Relaxed structures: BeZnGe2As4

Shear strain was applied to BeZnGe2As4 between [100] and [001]. The strain is the decrease of the right angle between them, in hundredths of a radian. Only the atoms relaxed in the strained cells.

BeZnGe2As4 (I-4), +2.25% shear strain between [100] and [001], relaxed in HSE06:
8
Lattice="-2.7069 5.4999 -2.7692 2.8316 5.562 2.7692 2.7069 -5.4999 -2.7692" pbc="T T T"
As 1.332 1.465 -4.083
Ge 2.768 0.031 -2.76
Be 0.031 2.766 -2.766
Zn 2.83 5.562 -2.753
As 1.35 4.101 -1.462
As 1.446 -1.428 -1.322
Ge 2.803 2.796 0.004
As 1.535 6.986 1.296

BeZnGe2As4 (I-4), +2.25% shear strain between [100] and [001], relaxed in PBEsol:
8
Lattice="-2.6931 5.4838 -2.7551 2.8171 5.5458 2.7551 2.6931 -5.4838 -2.7551" pbc="T T T"
As 1.304 1.457 -4.067
Ge 2.754 0.031 -2.747
Be 0.031 2.758 -2.75
Zn 2.816 5.546 -2.738
As 1.347 4.093 -1.476
As 1.435 -1.42 -1.295
Ge 2.789 2.788 0.004
As 1.548 6.962 1.293

BeZnGe2As4 (I-4), +2.25% shear strain between [100] and [001], relaxed in r2SCAN:
8
Lattice="-2.7029 5.4944 -2.7652 2.8275 5.5565 2.7652 2.7029 -5.4944 -2.7652" pbc="T T T"
As 1.324 1.457 -4.084
Ge 2.764 0.031 -2.757
Be 0.032 2.763 -2.763
Zn 2.826 5.556 -2.749
As 1.355 4.104 -1.466
As 1.437 -1.421 -1.314
Ge 2.799 2.794 0.004
As 1.538 6.973 1.301

BeZnGe2As4 (I-4), +4.5% shear strain between [100] and [001], relaxed in HSE06:
8
Lattice="-2.6445 5.4688 -2.7692 2.894 5.5931 2.7692 2.6445 -5.4688 -2.7692" pbc="T T T"
As 1.35 1.485 -4.092
Ge 2.768 0.062 -2.751
Be 0.063 2.766 -2.764
Zn 2.891 5.593 -2.735
As 1.394 4.116 -1.47
As 1.427 -1.411 -1.329
Ge 2.837 2.827 0.007
As 1.616 6.996 1.287

BeZnGe2As4 (I-4), +4.5% shear strain between [100] and [001], relaxed in PBEsol:
8
Lattice="-2.631 5.4528 -2.7551 2.8792 5.5768 2.7551 2.631 -5.4528 -2.7551" pbc="T T T"
As 1.322 1.477 -4.076
Ge 2.754 0.062 -2.738
Be 0.063 2.758 -2.745
Zn 2.876 5.577 -2.721
As 1.391 4.109 -1.484
As 1.417 -1.404 -1.303
Ge 2.822 2.819 0.007
As 1.628 6.972 1.284

BeZnGe2As4 (I-4), +4.5% shear strain between [100] and [001], relaxed in r2SCAN:
8
Lattice="-2.6407 5.4633 -2.7652 2.8897 5.5875 2.7652 2.6407 -5.4633 -2.7652" pbc="T T T"
As 1.341 1.476 -4.092
Be 0.063 2.764 -2.76
Ge 2.763 0.062 -2.748
Zn 2.886 5.587 -2.733
As 1.4 4.119 -1.473
As 1.419 -1.405 -1.321
Ge 2.832 2.824 0.008
As 1.618 6.984 1.293

BeZnGe2As4 (I-4), +6.75% shear strain between [100] and [001], relaxed in HSE06:
8
Lattice="-2.5822 5.4377 -2.7692 2.9563 5.6242 2.7692 2.5822 -5.4377 -2.7692" pbc="T T T"
As 1.368 1.505 -4.1
Be 0.094 2.768 -2.761
Ge 2.767 0.093 -2.742
Zn 2.951 5.624 -2.718
As 1.438 4.131 -1.477
As 1.408 -1.394 -1.337
Ge 2.871 2.857 0.011
As 1.696 7.006 1.278

BeZnGe2As4 (I-4), +6.75% shear strain between [100] and [001], relaxed in PBEsol:
8
Lattice="-2.569 5.4218 -2.7551 2.9412 5.6078 2.7551 2.569 -5.4218 -2.7551" pbc="T T T"
As 1.339 1.497 -4.085
Ge 2.753 0.093 -2.729
Be 0.094 2.76 -2.74
Zn 2.936 5.608 -2.703
As 1.436 4.124 -1.492
As 1.398 -1.388 -1.311
Ge 2.856 2.849 0.01
As 1.708 6.982 1.274

BeZnGe2As4 (I-4), +6.75% shear strain between [100] and [001], relaxed in r2SCAN:
8
Lattice="-2.5784 5.4323 -2.7652 2.952 5.6186 2.7652 2.5784 -5.4323 -2.7652" pbc="T T T"
As 1.359 1.496 -4.101
Be 0.095 2.765 -2.757
Ge 2.762 0.093 -2.739
Zn 2.947 5.618 -2.716
As 1.444 4.134 -1.48
As 1.401 -1.388 -1.328
Ge 2.866 2.855 0.011
As 1.699 6.995 1.284
